Relaxed structures: Sn2Si4C3Ge3

In Sn2Si4C3Ge3, one Sn atom in 6 (4-fold site) was replaced by Ga, In or Bi. All runs used one cell of 36 atoms, in which the atoms and the lattice relaxed.

Sn2Si4C3Ge3 (P3m1), relaxed in r2SCAN (VASP):
{"group": "P3m1", "cell": {"a": 3.658, "c": 18.158}, "sites": [["C", "1b", "1/3", "2/3", 0.0412], ["C", "1c", "2/3", "1/3", 0.381], ["C", "1c", "2/3", "1/3", 0.8792], ["Ge", "1a", 0, 0, 0.196], ["Ge", "1a", 0, 0, 0.5384], ["Ge", "1b", "1/3", "2/3", 0.7193], ["Si", "1a", 0, 0, 0.6688], ["Si", "1b", "1/3", "2/3", 0.145], ["Si", "1b", "1/3", "2/3", 0.8502], ["Si", "1c", "2/3", "1/3", 0.4854], ["Sn", "1a", 0, 0, 0.3402], ["Sn", "1c", "2/3", "1/3", 0.0017]]}

Sn2Si4C3Ge3 (P3m1), relaxed in PBEsol (GPAW):
{"group": "P3m1", "cell": {"a": 3.65, "c": 18.193}, "sites": [["C", "1b", "1/3", "2/3", 0.0402], ["C", "1c", "2/3", "1/3", 0.38], ["C", "1c", "2/3", "1/3", 0.8796], ["Ge", "1a", 0, 0, 0.1965], ["Ge", "1a", 0, 0, 0.5385], ["Ge", "1b", "1/3", "2/3", 0.7207], ["Si", "1a", 0, 0, 0.669], ["Si", "1b", "1/3", "2/3", 0.1439], ["Si", "1b", "1/3", "2/3", 0.8517], ["Si", "1c", "2/3", "1/3", 0.4846], ["Sn", "1a", 0, 0, 0.3403], ["Sn", "1c", "2/3", "1/3", 0.0013]]}

Sn2Si4C3Ge3 (P3m1), relaxed in PBE+D3 (CP2K):
{"group": "P3m1", "cell": {"a": 3.685, "c": 18.312}, "sites": [["C", "1b", "1/3", "2/3", 0.1208], ["C", "1b", "1/3", "2/3", 0.6186], ["C", "1c", "2/3", "1/3", 0.9583], ["Ge", "1a", 0, 0, 0.4619], ["Ge", "1a", 0, 0, 0.8042], ["Ge", "1c", "2/3", "1/3", 0.2807], ["Si", "1a", 0, 0, 0.3313], ["Si", "1b", "1/3", "2/3", 0.515], ["Si", "1c", "2/3", "1/3", 0.1498], ["Si", "1c", "2/3", "1/3", 0.8553], ["Sn", "1a", 0, 0, 0.6597], ["Sn", "1b", "1/3", "2/3", 0.9982]]}

Ga substituting for Sn (4-fold site) in Sn2Si4C3Ge3 (P3m1), 1 in 6, relaxed in r2SCAN (VASP):
{"group": "P31m", "cell": {"a": 6.271, "c": 18.176}, "sites": [["C", "1a", 0, 0, 0.3811], ["C", "1a", 0, 0, 0.884], ["C", "2b", "1/3", "2/3", 0.3813], ["C", "2b", "1/3", "2/3", 0.8799], ["C", "3c", 0, 0.3205, 0.0385], ["Ga", "1a", 0, 0, 0.9998], ["Ge", "3c", 0, 0.333, 0.7217], ["Ge", "3c", 0, 0.6636, 0.1956], ["Ge", "3c", 0, 0.6666, 0.5397], ["Si", "1a", 0, 0, 0.4851], ["Si", "2b", "1/3", "2/3", 0.4851], ["Si", "3c", 0, 0.3284, 0.8528], ["Si", "3c", 0, 0.3289, 0.1402], ["Si", "3c", 0, 0.6665, 0.6696], ["Sn", "2b", "1/3", "2/3", 0.0017], ["Sn", "3c", 0, 0.6663, 0.3395]]}

Ga substituting for Sn (4-fold site) in Sn2Si4C3Ge3 (P3m1), 1 in 6, relaxed in PBEsol (GPAW):
{"group": "P31m", "cell": {"a": 6.257, "c": 18.245}, "sites": [["C", "1a", 0, 0, 0.3797], ["C", "1a", 0, 0, 0.8837], ["C", "2b", "1/3", "2/3", 0.3799], ["C", "2b", "1/3", "2/3", 0.8807], ["C", "3c", 0, 0.3227, 0.0378], ["Ga", "1a", 0, 0, 0], ["Ge", "3c", 0, 0.3332, 0.7237], ["Ge", "3c", 0, 0.6633, 0.196], ["Ge", "3c", 0, 0.6667, 0.5392], ["Si", "1a", 0, 0, 0.4835], ["Si", "2b", "1/3", "2/3", 0.4836], ["Si", "3c", 0, 0.3283, 0.855], ["Si", "3c", 0, 0.3289, 0.1396], ["Si", "3c", 0, 0.6666, 0.6694], ["Sn", "2b", "1/3", "2/3", 0.0019], ["Sn", "3c", 0, 0.6664, 0.3391]]}

Ga substituting for Sn (4-fold site) in Sn2Si4C3Ge3 (P3m1), 1 in 6, relaxed in PBE+D3 (CP2K):
{"group": "P31m", "cell": {"a": 6.314, "c": 18.327}, "sites": [["C", "1a", 0, 0, 0.3814], ["C", "1a", 0, 0, 0.8842], ["C", "2b", "1/3", "2/3", 0.3816], ["C", "2b", "1/3", "2/3", 0.8799], ["C", "3c", 0, 0.3193, 0.0387], ["Ga", "1a", 0, 0, 0.0001], ["Ge", "3c", 0, 0.3329, 0.7218], ["Ge", "3c", 0, 0.6632, 0.1953], ["Ge", "3c", 0, 0.6666, 0.5394], ["Si", "1a", 0, 0, 0.4847], ["Si", "2b", "1/3", "2/3", 0.4848], ["Si", "3c", 0, 0.3284, 0.8531], ["Si", "3c", 0, 0.3284, 0.1398], ["Si", "3c", 0, 0.6665, 0.6696], ["Sn", "2b", "1/3", "2/3", 0.0019], ["Sn", "3c", 0, 0.6664, 0.3396]]}

In substituting for Sn (4-fold site) in Sn2Si4C3Ge3 (P3m1), 1 in 6, relaxed in r2SCAN (VASP):
{"group": "P31m", "cell": {"a": 6.306, "c": 18.251}, "sites": [["C", "1a", 0, 0, 0.3821], ["C", "1a", 0, 0, 0.8761], ["C", "2b", "1/3", "2/3", 0.3817], ["C", "2b", "1/3", "2/3", 0.8793], ["C", "3c", 0, 0.3417, 0.0414], ["Ge", "3c", 0, 0.3343, 0.7198], ["Ge", "3c", 0, 0.6666, 0.5391], ["Ge", "3c", 0, 0.6682, 0.1972], ["In", "1a", 0, 0, 0.0011], ["Si", "1a", 0, 0, 0.4856], ["Si", "2b", "1/3", "2/3", 0.4854], ["Si", "3c", 0, 0.3277, 0.8502], ["Si", "3c", 0, 0.3355, 0.1423], ["Si", "3c", 0, 0.6673, 0.6686], ["Sn", "2b", "1/3", "2/3", 0.0016], ["Sn", "3c", 0, 0.6673, 0.3406]]}

In substituting for Sn (4-fold site) in Sn2Si4C3Ge3 (P3m1), 1 in 6, relaxed in PBEsol (GPAW):
{"group": "P31m", "cell": {"a": 6.292, "c": 18.293}, "sites": [["C", "1a", 0, 0, 0.3808], ["C", "1a", 0, 0, 0.8771], ["C", "2b", "1/3", "2/3", 0.3803], ["C", "2b", "1/3", "2/3", 0.88], ["C", "3c", 0, 0.3412, 0.0404], ["Ge", "3c", 0, 0.3345, 0.7215], ["Ge", "3c", 0, 0.6666, 0.539], ["Ge", "3c", 0, 0.6682, 0.1975], ["In", "1a", 0, 0, 0.0011], ["Si", "1a", 0, 0, 0.4843], ["Si", "2b", "1/3", "2/3", 0.4841], ["Si", "3c", 0, 0.3281, 0.8523], ["Si", "3c", 0, 0.3354, 0.1414], ["Si", "3c", 0, 0.6674, 0.6687], ["Sn", "2b", "1/3", "2/3", 0.0015], ["Sn", "3c", 0, 0.6673, 0.3404]]}

In substituting for Sn (4-fold site) in Sn2Si4C3Ge3 (P3m1), 1 in 6, relaxed in PBE+D3 (CP2K):
{"group": "P31m", "cell": {"a": 6.349, "c": 18.4}, "sites": [["C", "1a", 0, 0, 0.3824], ["C", "1a", 0, 0, 0.8763], ["C", "2b", "1/3", "2/3", 0.382], ["C", "2b", "1/3", "2/3", 0.8794], ["C", "3c", 0, 0.3407, 0.0415], ["Ge", "3c", 0, 0.3344, 0.72], ["Ge", "3c", 0, 0.6666, 0.5389], ["Ge", "3c", 0, 0.668, 0.1969], ["In", "1a", 0, 0, 0.0011], ["Si", "1a", 0, 0, 0.4852], ["Si", "2b", "1/3", "2/3", 0.485], ["Si", "3c", 0, 0.3274, 0.8506], ["Si", "3c", 0, 0.3352, 0.1418], ["Si", "3c", 0, 0.6674, 0.6687], ["Sn", "2b", "1/3", "2/3", 0.0016], ["Sn", "3c", 0, 0.6673, 0.3407]]}

Bi substituting for Sn (4-fold site) in Sn2Si4C3Ge3 (P3m1), 1 in 6, relaxed in r2SCAN (VASP):
{"group": "P31m", "cell": {"a": 6.381, "c": 18.175}, "sites": [["Bi", "1a", 0, 0, 0.0061], ["C", "1a", 0, 0, 0.3823], ["C", "1a", 0, 0, 0.8743], ["C", "2b", "1/3", "2/3", 0.381], ["C", "2b", "1/3", "2/3", 0.8783], ["C", "3c", 0, 0.3665, 0.0429], ["Ge", "3c", 0, 0.3333, 0.7183], ["Ge", "3c", 0, 0.6661, 0.5383], ["Ge", "3c", 0, 0.6725, 0.1963], ["Si", "1a", 0, 0, 0.4865], ["Si", "2b", "1/3", "2/3", 0.4855], ["Si", "3c", 0, 0.3334, 0.8492], ["Si", "3c", 0, 0.3415, 0.1452], ["Si", "3c", 0, 0.6667, 0.6687], ["Sn", "2b", "1/3", "2/3", 0.0003], ["Sn", "3c", 0, 0.6683, 0.3409]]}

Bi substituting for Sn (4-fold site) in Sn2Si4C3Ge3 (P3m1), 1 in 6, relaxed in PBEsol (GPAW):
{"group": "P31m", "cell": {"a": 6.37, "c": 18.181}, "sites": [["Bi", "1a", 0, 0, 0.0074], ["C", "1a", 0, 0, 0.3813], ["C", "1a", 0, 0, 0.876], ["C", "2b", "1/3", "2/3", 0.3798], ["C", "2b", "1/3", "2/3", 0.8786], ["C", "3c", 0, 0.3675, 0.0413], ["Ge", "3c", 0, 0.3329, 0.72], ["Ge", "3c", 0, 0.6659, 0.5384], ["Ge", "3c", 0, 0.6736, 0.1965], ["Si", "1a", 0, 0, 0.4858], ["Si", "2b", "1/3", "2/3", 0.4846], ["Si", "3c", 0, 0.3334, 0.8512], ["Si", "3c", 0, 0.3424, 0.1436], ["Si", "3c", 0, 0.6663, 0.6691], ["Sn", "2b", "1/3", "2/3", 0.9996], ["Sn", "3c", 0, 0.6683, 0.3408]]}

Bi substituting for Sn (4-fold site) in Sn2Si4C3Ge3 (P3m1), 1 in 6, relaxed in PBE+D3 (CP2K):
{"group": "P31m", "cell": {"a": 6.427, "c": 18.32}, "sites": [["Bi", "1a", 0, 0, 0.0065], ["C", "1a", 0, 0, 0.3828], ["C", "1a", 0, 0, 0.8739], ["C", "2b", "1/3", "2/3", 0.3814], ["C", "2b", "1/3", "2/3", 0.8784], ["C", "3c", 0, 0.3685, 0.0432], ["Ge", "3c", 0, 0.3334, 0.7185], ["Ge", "3c", 0, 0.6661, 0.5381], ["Ge", "3c", 0, 0.6727, 0.196], ["Si", "1a", 0, 0, 0.4863], ["Si", "2b", "1/3", "2/3", 0.4852], ["Si", "3c", 0, 0.3332, 0.8495], ["Si", "3c", 0, 0.3418, 0.1447], ["Si", "3c", 0, 0.6667, 0.6687], ["Sn", "2b", "1/3", "2/3", 0.0002], ["Sn", "3c", 0, 0.6683, 0.3409]]}
